Relaxed structures: MgTi2Ga2

Films of MgTi2Ga2 were cut with (100) or (101) faces. Each has the bulk's composition, and bare surfaces. Indices refer to the conventional cell of the ordered crystal (P4/mbm). The in-plane lattice was held at the bulk's, and all atoms relaxed.

MgTi2Ga2 (P4/mbm), relaxed in PBEsol (VASP):
{"group": "P4/mbm", "cell": {"a": 6.933, "c": 3.441}, "sites": [["Ga", "4g", 0.1247, 0.3753, 0], ["Mg", "2a", 0, 0, 0], ["Ti", "4h", 0.1748, 0.6748, 0.5]]}

The (100) surface of MgTi2Ga2 (P4/mbm), 10.4 Å film, relaxed in r2SCAN (VASP):
15
Lattice="6.9518 0 0 0 3.4828 0 0 0 22.3562" pbc="T T F"
Ga 0.869 0 6.697
Ti 5.892 1.741 6.668
Mg 3.497 0 7.628
Ga 6.06 0 8.615
Ti 1.223 1.741 8.828
Ti 4.699 1.741 9.971
Ga 2.632 0 10.268
Mg 0 0 11.178
Ga 4.32 0 12.089
Ti 2.253 1.741 12.385
Ti 5.729 1.741 13.529
Ga 0.892 0 13.741
Mg 3.455 0 14.728
Ga 6.082 0 15.659
Ti 1.06 1.741 15.688

The (100) surface of MgTi2Ga2 (P4/mbm), 10.4 Å film, relaxed in PBEsol (VASP):
15
Lattice="6.9326 0 0 0 3.4407 0 0 0 22.3562" pbc="T T F"
Ga 0.85 0 6.696
Ti 5.84 1.72 6.672
Mg 3.474 0 7.642
Ga 6.046 0 8.615
Ti 1.207 1.72 8.847
Ti 4.684 1.72 9.98
Ga 2.622 0 10.271
Mg 0 0 11.178
Ga 4.31 0 12.085
Ti 2.249 1.72 12.376
Ti 5.726 1.72 13.51
Ga 0.887 0 13.741
Mg 3.459 0 14.714
Ga 6.082 0 15.66
Ti 1.092 1.72 15.684

The (101) surface of MgTi2Ga2 (P4/mbm), 9.2 Å film, relaxed in r2SCAN (VASP):
30
Lattice="6.9518 0 0 0 7.7753 0 0 0 21.7822" pbc="T T F"
Ti 4.752 6.237 6.719
Ga 0.778 1.952 6.772
Mg 3.43 2.956 6.935
Ga 6.072 3.884 7.178
Ti 2.503 0.31 7.744
Ga 2.582 5.433 7.886
Ti 5.567 1.26 8.083
Mg 0.035 6.213 8.551
Ti 1.247 3.457 9.07
Ga 4.437 6.93 9.131
Ti 4.62 4.238 9.4
Ga 0.848 0.798 9.741
Mg 3.452 1.528 10.273
Ga 6.097 2.387 10.531
Ti 2.241 6.46 10.498
Ga 2.621 3.898 11.251
Ti 5.717 7.6 11.284
Mg 6.928 4.757 11.509
Ga 4.324 5.487 12.041
Ti 1.144 2.047 12.382
Ti 4.723 2.828 12.712
Ga 0.961 7.13 12.652
Mg 3.511 0.072 13.231
Ti 2.091 5.025 13.699
Ga 6.058 0.852 13.896
Ti 5.979 5.975 14.038
Ga 2.596 2.401 14.605
Mg 6.906 3.329 14.848
Ga 4.254 4.333 15.011
Ti 1.276 0.048 15.063

The (101) surface of MgTi2Ga2 (P4/mbm), 9.2 Å film, relaxed in PBEsol (VASP):
30
Lattice="6.9326 0 0 0 7.7395 0 0 0 21.7822" pbc="T T F"
Ga 0.774 1.88 6.836
Ti 4.721 6.252 6.761
Mg 3.422 2.904 6.956
Ga 6.061 3.827 7.28
Ti 2.541 0.271 7.779
Ga 2.576 5.382 7.893
Ti 5.533 1.217 8.112
Mg 0.044 6.172 8.556
Ti 1.264 3.419 9.088
Ga 4.438 6.865 9.177
Ti 4.557 4.205 9.428
Ga 0.85 0.78 9.742
Mg 3.434 1.505 10.303
Ga 6.073 2.376 10.512
Ti 2.242 6.409 10.488
Ga 2.606 3.88 11.27
Ti 5.709 7.587 11.294
Mg 6.9 4.751 11.479
Ga 4.317 5.476 12.041
Ti 1.09 2.051 12.354
Ga 0.972 7.13 12.605
Ti 4.731 2.837 12.694
Mg 3.51 0.084 13.226
Ti 2.066 5.039 13.67
Ga 6.042 0.874 13.889
Ti 6.008 5.985 14.003
Ga 2.594 2.429 14.502
Mg 6.889 3.352 14.826
Ga 4.24 4.376 14.946
Ti 1.254 0.004 15.021
